Crystal record: CdRhSi2 (P4/nmm)

This crystal was derived from MgRhSi2 (P21/m) by replacing Mg by Zn, then replacing Zn by Cd.

How was it computed?
We optimised the atoms and lattice with plane-wave r2SCAN in our DFT code, keeping the symmetry. For comparison we relaxed it with the hybrid HSE06 (our DFT code) and PBEsol (our DFT code).

Computing times, on virtual CPUs of a shared AMD EPYC server
Method | k-points | One run
r2SCAN (our DFT code) | 11×11×4 | 50 s on 1 CPU
PBEsol (our DFT code) | 11×11×4 | 36 s on 1 CPU
v2-sregTM (VASP) | 11×11×4 | not given
r2SCAN+SOC (our DFT code) | 11×11×4 | 48 s on 2 CPUs
HSE06 (our DFT code) | 9×9×3 | 42 s on 4 CPUs
One run is the wall time to compute the 8-atom cell from scratch, at fixed geometry with those k-points, plus any analysis of its bands, orbitals and charges, which differs between methods.

A machine-learned potential finds that this structure, once disturbed, distorts and gains at least 49 meV per atom. HSE06 tends to make a metal's bands too wide and its moments too large, so a GGA is often nearer to measurement. The density of states is a broadened average over interpolated bands, and can be 20% or more from the value at the Fermi level itself.

Where are the atoms?
The crystal is tetragonal, P4/nmm (No. 129, origin choice 1), with a = 3.685 Å, c = 9.450 Å. Its sites are Cd 2c (0, 1/2, 0.223); Si 2c (1/2, 0, 0.059), 2b (0, 0, 1/2); Rh 2c (1/2, 0, 0.337).

What does the calculation predict?
Property | Method and value
Formation energy (eV/atom) | r2SCAN gives −0.227, HSE06 gives −0.316, PBEsol gives −0.300
Volume per atom (Å³) | r2SCAN gives 16.04, HSE06 gives 15.90, PBEsol gives 15.74
Density of states at E_F (states/eV per atom) | r2SCAN gives 0.28, HSE06 gives 0.27, PBEsol gives 0.29

It has no band gap in r2SCAN, and the states at the Fermi level are mainly Si p and Rh d. It has none in HSE06 either. The machine-learned potential SevenNet-l3i5 has no result, as it relaxes the crystal to another structure.

What is known of its stability?
At 0 K, PBEsol finds it unstable against strain.